Relaxed structures: Ni2SnSb

The outermost plane of Sn on both faces of a (010) film of Ni2SnSb was replaced by Ge, In or Au. The film has 24 atoms in its cell. They relaxed, at the in-plane lattice that an earlier step gave it.

A (010) film of Ni2SnSb, about 10 Å thick (on the ordered crystal's own axes), relaxed in PBEsol:
24
Lattice="5.0159 0 0 0 7.884 0 0 0 22.0635" pbc="T T F"
Sb 1.254 6.909 6.604
Sn 1.254 2.946 6.711
Ni 0.001 0.927 7.733
Ni 2.507 0.927 7.733
Ni 0.013 4.98 7.7
Ni 2.495 4.98 7.7
Sn 3.762 2.976 8.699
Sb 3.762 6.875 8.739
Sb 1.254 1.005 9.916
Sn 1.254 4.908 9.938
Ni 0 2.926 11.032
Ni 2.508 2.926 11.032
Ni 0 6.929 11.032
Ni 2.508 6.929 11.032
Sb 3.762 1.005 12.147
Sn 3.762 4.908 12.125
Sb 1.254 6.875 13.324
Sn 1.254 2.976 13.364
Ni 2.509 0.927 14.331
Ni 5.015 0.927 14.331
Ni 2.52 4.98 14.363
Ni 5.003 4.98 14.363
Sn 3.762 2.946 15.352
Sb 3.762 6.909 15.46

A (010) film of Ni2SnSb, about 10 Å thick (on the ordered crystal's own axes), relaxed in r2SCAN:
24
Lattice="5.0159 0 0 0 7.884 0 0 0 22.0635" pbc="T T F"
Sb 1.254 6.91 6.545
Sn 1.254 2.945 6.643
Ni 0.007 0.924 7.712
Ni 2.501 0.924 7.712
Ni 0.02 4.981 7.679
Ni 2.488 4.981 7.679
Sn 3.762 2.976 8.668
Sb 3.762 6.872 8.716
Sb 1.254 1.01 9.901
Sn 1.254 4.906 9.925
Ni 0 2.928 11.032
Ni 2.508 2.928 11.032
Ni 0 6.931 11.032
Ni 2.508 6.931 11.032
Sn 3.762 4.906 12.138
Sb 3.762 1.01 12.162
Sb 1.254 6.872 13.347
Sn 1.254 2.976 13.395
Ni 2.515 0.924 14.352
Ni 5.008 0.924 14.352
Ni 2.528 4.981 14.385
Ni 4.996 4.981 14.385
Sn 3.762 2.945 15.42
Sb 3.762 6.91 15.519

A (010) film of Ni2SnSb, about 10 Å thick (on the ordered crystal's own axes), with Ge for the outermost Sn, relaxed in PBEsol:
24
Lattice="5.0159 0 0 0 7.884 0 0 0 21.8531" pbc="T T F"
Sb 1.254 6.914 6.528
Ge 1.254 2.962 7.065
Ni 0.023 0.989 7.632
Ni 2.484 0.989 7.632
Ni 0.031 4.931 7.594
Ni 2.477 4.931 7.594
Sn 3.762 2.98 8.621
Sb 3.762 6.882 8.581
Sb 1.254 0.97 9.849
Sn 1.254 4.917 9.867
Ni 0 2.912 10.927
Ni 2.508 2.912 10.927
Ni 0 6.912 10.927
Ni 2.508 6.912 10.927
Sb 3.762 0.97 12.004
Sn 3.762 4.917 11.986
Sn 1.254 2.98 13.232
Sb 1.254 6.882 13.272
Ni 2.531 0.989 14.221
Ni 4.992 0.989 14.221
Ni 2.539 4.931 14.26
Ni 4.985 4.931 14.26
Ge 3.762 2.962 14.788
Sb 3.762 6.914 15.325

A (010) film of Ni2SnSb, about 10 Å thick (on the ordered crystal's own axes), with Ge for the outermost Sn, relaxed in r2SCAN:
24
Lattice="5.0159 0 0 0 7.884 0 0 0 21.8531" pbc="T T F"
Sb 1.254 6.913 6.464
Ge 1.254 2.96 7.003
Ni 0.029 0.987 7.61
Ni 2.479 0.987 7.61
Ni 0.036 4.929 7.57
Ni 2.472 4.929 7.57
Sb 3.762 6.878 8.548
Sn 3.762 2.98 8.599
Sb 1.254 0.977 9.836
Sn 1.254 4.917 9.854
Ni 0 2.916 10.927
Ni 2.508 2.916 10.927
Ni 0 6.915 10.927
Ni 2.508 6.915 10.927
Sb 3.762 0.977 12.017
Sn 3.762 4.917 11.999
Sn 1.254 2.98 13.254
Sb 1.254 6.878 13.306
Ni 2.537 0.987 14.243
Ni 4.987 0.987 14.243
Ni 2.544 4.929 14.283
Ni 4.98 4.929 14.283
Ge 3.762 2.96 14.85
Sb 3.762 6.913 15.389

A (010) film of Ni2SnSb, about 10 Å thick (on the ordered crystal's own axes), with In for the outermost Sn, relaxed in PBEsol:
24
Lattice="5.0159 0 0 0 7.884 0 0 0 21.8531" pbc="T T F"
Sb 1.254 6.912 6.466
In 1.254 2.944 6.704
Ni 2.511 0.892 7.631
Ni 5.013 0.892 7.631
Ni 0.008 5.015 7.592
Ni 2.5 5.015 7.592
Sn 3.762 2.974 8.585
Sb 3.762 6.873 8.658
Sb 1.254 1 9.816
Sn 1.254 4.916 9.834
Ni 0 2.926 10.927
Ni 2.508 2.926 10.927
Ni 0 6.93 10.927
Ni 2.508 6.93 10.927
Sb 3.762 1 12.037
Sn 3.762 4.916 12.019
Sb 1.254 6.873 13.195
Sn 1.254 2.974 13.268
Ni 0.003 0.892 14.222
Ni 2.505 0.892 14.222
Ni 2.516 5.015 14.261
Ni 5.008 5.015 14.261
In 3.762 2.944 15.149
Sb 3.762 6.912 15.387

A (010) film of Ni2SnSb, about 10 Å thick (on the ordered crystal's own axes), with In for the outermost Sn, relaxed in r2SCAN:
24
Lattice="5.0159 0 0 0 7.884 0 0 0 21.8531" pbc="T T F"
Sb 1.254 6.915 6.404
In 1.254 2.943 6.655
Ni 0.001 0.886 7.609
Ni 2.507 0.886 7.609
Ni 0.014 5.02 7.569
Ni 2.494 5.02 7.569
Sn 3.762 2.976 8.559
Sb 3.762 6.871 8.643
Sb 1.254 1.002 9.804
Sn 1.254 4.913 9.823
Ni 0 2.926 10.927
Ni 2.508 2.926 10.927
Ni 0 6.93 10.927
Ni 2.508 6.93 10.927
Sb 3.762 1.002 12.05
Sn 3.762 4.913 12.03
Sb 1.254 6.871 13.21
Sn 1.254 2.976 13.294
Ni 2.509 0.886 14.244
Ni 5.015 0.886 14.244
Ni 2.522 5.02 14.285
Ni 5.002 5.02 14.285
In 3.762 2.943 15.199
Sb 3.762 6.915 15.449

A (010) film of Ni2SnSb, about 10 Å thick (on the ordered crystal's own axes), with Au for the outermost Sn, relaxed in PBEsol:
24
Lattice="5.0159 0 0 0 7.884 0 0 0 21.8531" pbc="T T F"
Sb 1.254 6.91 6.458
Au 1.254 2.95 6.971
Ni 2.514 0.854 7.646
Ni 5.01 0.854 7.646
Ni 0.002 5.049 7.601
Ni 2.506 5.049 7.601
Sn 3.762 2.968 8.498
Sb 3.762 6.87 8.676
Sb 1.254 1.006 9.826
Sn 1.254 4.914 9.841
Ni 0 2.929 10.927
Ni 2.508 2.929 10.927
Ni 0 6.935 10.927
Ni 2.508 6.935 10.927
Sb 3.762 1.006 12.027
Sn 3.762 4.914 12.012
Sb 1.254 6.87 13.177
Sn 1.254 2.968 13.355
Ni 0.006 0.854 14.207
Ni 2.502 0.854 14.207
Ni 2.51 5.049 14.252
Ni 5.014 5.049 14.252
Au 3.762 2.95 14.882
Sb 3.762 6.91 15.396

A (010) film of Ni2SnSb, about 10 Å thick (on the ordered crystal's own axes), with Au for the outermost Sn, relaxed in r2SCAN:
24
Lattice="5.0159 0 0 0 7.884 0 0 0 21.8531" pbc="T T F"
Sb 1.254 6.908 6.404
Au 1.254 2.949 6.839
Ni 0.001 0.86 7.622
Ni 2.507 0.86 7.622
Ni 0.009 5.041 7.58
Ni 2.499 5.041 7.58
Sn 3.762 2.968 8.483
Sb 3.762 6.868 8.649
Sb 1.254 1.01 9.815
Sn 1.254 4.916 9.834
Ni 0 2.93 10.927
Ni 2.508 2.93 10.927
Ni 0 6.938 10.927
Ni 2.508 6.938 10.927
Sb 3.762 1.01 12.038
Sn 3.762 4.916 12.019
Sb 1.254 6.868 13.204
Sn 1.254 2.968 13.37
Ni 2.508 0.86 14.231
Ni 5.015 0.86 14.231
Ni 2.517 5.041 14.274
Ni 5.007 5.041 14.274
Au 3.762 2.949 15.014
Sb 3.762 6.908 15.449
